Relaxed structures: Fe3Ga

Films of Fe3Ga with (111) faces were cut to different thicknesses. Each has the bulk's composition, and bare surfaces. The in-plane lattice was held at the bulk's, and all atoms relaxed.

The (111) surface of Fe3Ga (Pm-3m), 4.2 Å film, spin-polarized, relaxed in PBEsol:
8
Lattice="5.0889 0 0 -2.5444 4.4071 0 0 0 15.0775" pbc="T T F"
Ga 2.544 1.469 6.214
Fe 0 1.483 6.621
Fe -1.26 3.666 6.621
Fe 1.26 3.666 6.621
Fe 1.284 0.742 8.457
Fe 3.804 0.742 8.457
Fe 2.544 2.924 8.457
Ga 0 2.938 8.864

The (111) surface of Fe3Ga (Pm-3m), 6.2 Å film, spin-polarized, relaxed in PBEsol:
12
Lattice="5.0889 0 0 -2.5444 4.4071 0 0 0 17.155" pbc="T T F"
Ga 2.544 1.469 6.292
Fe 0 1.432 6.581
Fe -1.305 3.691 6.581
Fe 1.305 3.691 6.581
Fe 1.272 0.735 8.578
Fe 3.817 0.735 8.578
Ga 0 2.938 8.578
Fe 2.544 2.938 8.578
Fe 2.544 0.037 10.574
Fe 1.305 2.185 10.574
Fe 3.784 2.185 10.574
Ga 0 0 10.863

The (111) surface of Fe3Ga (Pm-3m), 8.3 Å film, spin-polarized, relaxed in PBEsol:
16
Lattice="5.0889 0 0 -2.5444 4.4071 0 0 0 19.2325" pbc="T T F"
Ga 2.544 1.469 6.288
Fe 0 1.449 6.594
Fe -1.29 3.683 6.594
Fe 1.29 3.683 6.594
Fe 1.289 0.744 8.564
Fe 3.8 0.744 8.564
Ga 0 2.938 8.63
Fe 2.544 2.919 8.564
Ga 0 0 10.603
Fe 2.544 0.019 10.668
Fe 1.289 2.194 10.668
Fe 3.8 2.194 10.668
Fe 0 1.489 12.638
Fe -1.255 3.662 12.638
Fe 1.255 3.662 12.638
Ga 2.544 1.469 12.944
